Crystal record: LiNaPb2Br4Cl2 (P1)

LiNaPb2Br4Cl2 was built from LiAgPb2Cl6 (R3) by replacing Ag by Na, then replacing 66.7% of the Cl by Br in an ordered pattern.

Method
The geometry is from HSE06 (VASP, 520 eV cutoff). Values from r2SCAN (VASP) and the machine-learned potential PET-OMat-S+D3(BJ) follow a separate relaxation.

Computing times, on virtual CPUs of a shared Intel Xeon server
Method | k-points | One run
HSE06 (VASP) | 2×2×2 | not given
r2SCAN (VASP) | 5×5×5 | not given
LAK (VASP) | 5×5×5 | not given
TASK (GPAW) | 5×5×5 | 8.3 min on 8 CPUs
DD-RSH-CAM (VASP) | 3×3×3 | not given
PET-OMat-S+D3(BJ) | n/a | under 1 s on 1 CPU
One run is the wall time to compute the 10-atom cell from scratch, at fixed geometry with those k-points, plus any analysis of its bands, orbitals and charges, which differs between methods. One run of DD-RSH-CAM (VASP) leaves out the run for its permittivity. Semilocal runs correct the energies, forces and stresses of HSE06 (VASP) for a coarse k-mesh, and a single run's time leaves them out.

Spin-orbit coupling is left out of the properties listed below, though the crystal holds Pb. The formation energy's elemental references include the Br2 molecule. The HSE06 k-mesh is coarse, which can put its gap about 0.05 eV off.

Structure
Triclinic, P1 (No. 1), with a = 7.320 Å, b = 7.350 Å, c = 7.791 Å, α = 62.5°, β = 62.5°, γ = 60.4°
Li (0.955, 0.027, 0.021)
Br (0.262, 0.883, 0.204), (0.896, 0.637, 0.192), (0.796, 0.113, 0.714), (0.127, 0.367, 0.723)
Cl (0.634, 0.281, 0.199), (0.403, 0.795, 0.682)
Na (0.508, 0.503, 0.495)
Pb (0.213, 0.185, 0.411), (0.689, 0.693, 0.908)

Properties
Property | HSE06 | r2SCAN | PET-OMat-S+D3(BJ)
Band gap (eV) | 4.04 | 3.68 | n/a
Formation energy (eV/atom) | −1.370 | −1.510 | −1.498
Volume per atom (Å³) | 30.80 | 29.93 | 29.05
Bulk modulus (GPa) | n/a | n/a | 20
Harmonic-mean electron mass (m_e) | n/a | 0.908 | n/a

In HSE06 the gap is indirect; the valence edge is mainly Br p and Pb s; the conduction edge is mainly Pb p.

Stability
At 0 K, PET-OMat-S+D3(BJ) finds no imaginary vibration in a supercell of 80 atoms. Its HSE06 energy of mixing from LiNaPb2Cl6 and LiNaPb2Br6 in the R3 structure is +4 meV/atom.